Relaxed structures: TiMo

In TiMo, every Ti atom was replaced by Nb or Ag. Each began in the structure of TiMo, and the atoms and the lattice relaxed within its symmetry.

AgMo (Cmme), unstable to distortion according to a learned potential, relaxed in r2SCAN (VASP):
{"group": "Cmme", "cell": {"a": 3.186, "b": 4.47, "c": 9.277}, "sites": [["Ag", "4g", 0, 0.25, 0.3719], ["Mo", "4g", 0, 0.25, 0.8871]]}
